Computed properties of Nb4V3C2N5 (Imm2)

The starting structure is that of NbN (Fm-3m), with 3/7 of the Nb replaced by V and 2/7 of the N replaced by C in one ordered arrangement.

Structure relaxed by PBEsol in a DFT program. Relaxed separately: the machine-learned potential MACE-MPA-0.

Computing times, on virtual CPUs of a shared AMD EPYC server
Method | k-points | One run
PBEsol | 10×10×10 | 2.9 min on 12 CPUs
HSE06 | 6×6×6 | 7 min on 8 CPUs
HSE12s | 6×6×6 | 5.6 min on 8 CPUs
MACE-MPA-0 | n/a | under 1 s on 1 CPU
One run is the wall time to compute the 14-atom cell from scratch, at fixed geometry with those k-points, plus any analysis of its bands, orbitals and charges, which differs between methods.

The formation energy's elemental references include diamond-cubic C. The density of states is a broadened average over interpolated bands, and can be 20% or more from the value at the Fermi level itself. Bulk Nb4V3C2N5 was computed with parallel spins. At its relaxed geometry under PBEsol, the lower of two antiparallel starts ends within 15 meV per magnetic atom, so the true order is left open.

Formation energy (eV/atom): PBEsol gives −0.985, MACE-MPA-0 gives −0.833
Density of states within 0.4 eV of E_F (states/eV per atom): PBEsol gives 0.59

PBEsol+DMFT in the program w2dynamics has no result, as its moments came out too far above those with which the cell was relaxed.

At 0 K, MACE-MPA-0 finds it unstable, with imaginary vibration at the zone centre (down to 151i cm⁻¹).

Orthorhombic, Imm2 (No. 44), with a = 3.024 Å, b = 4.300 Å, c = 21.237 Å
C 2a (0, 0, 0.1375), 2a (0, 0, 0.8555)
N 2a (0, 0, 0.0035), 2a (0, 0, 0.5657), 2a (0, 0, 0.7158), 2a (0, 0, 0.2839), 2a (0, 0, 0.4325)
V 2b (0, 1/2, 0.0032), 2b (1/2, 0, 0.0740), 2b (0, 1/2, 0.2936)
Nb 2b (0, 1/2, 0.1384), 2b (1/2, 0, 0.2105), 2b (1/2, 0, 0.3563), 2b (0, 1/2, 0.4297)